Relaxed structures: NiO2

In strained NiO2, one Ni atom in 9 was replaced by Co, Cu or Au. All runs used one cell of 27 atoms, in which the atoms and the lattice normal to the strained plane relaxed.

NiO2 (P-3m1), under -0.5% of biaxial strain in the (0001) plane, relaxed in PBE+D3(BJ) (VASP):
{"group": "P-3m1", "cell": {"a": 2.804, "c": 4.408}, "sites": [["Ni", "1b", 0, 0, 0.5], ["O", "2d", "1/3", "2/3", 0.2847]]}

Co substituting for Ni in NiO2 (P-3m1), under -0.5% of biaxial strain in the (0001) plane, 1 in 9, spin-polarized, relaxed in PBE+D3(BJ) (VASP):
{"group": "R-3m", "cell": {"a": 8.412, "c": 13.161}, "sites": [["Co", "3a", 0, 0, 0], ["Ni", "6c", 0, 0, 0.3333], ["Ni", "18f", 0, 0.3335, 0], ["O", "18h", 0.1109, 0.2218, 0.0713], ["O", "18h", 0.111, 0.2219, 0.4055], ["O", "18h", 0.1111, 0.2222, 0.7389]]}

Cu substituting for Ni in NiO2 (P-3m1), under -0.5% of biaxial strain in the (0001) plane, 1 in 9, spin-polarized, relaxed in PBE+D3(BJ) (VASP):
{"group": "R-3m", "cell": {"a": 8.412, "c": 13.173}, "sites": [["Cu", "3a", 0, 0, 0], ["Ni", "6c", 0, 0, 0.3333], ["Ni", "18f", 0, 0.3344, 0], ["O", "18h", 0.1038, 0.5519, 0.7397], ["O", "18h", 0.1108, 0.2216, 0.4056], ["O", "18h", 0.1109, 0.2217, 0.739]]}

Au substituting for Ni in NiO2 (P-3m1), under -0.5% of biaxial strain in the (0001) plane, 1 in 9, relaxed in PBE+D3(BJ) (VASP):
{"group": "R-3m", "cell": {"a": 8.412, "c": 13.261}, "sites": [["Au", "3a", 0, 0, 0], ["Ni", "6c", 0, 0, 0.3341], ["Ni", "18f", 0, 0.3386, 0], ["O", "18h", 0.0954, 0.5477, 0.7426], ["O", "18h", 0.1098, 0.2196, 0.7388], ["O", "18h", 0.1107, 0.2214, 0.4065]]}
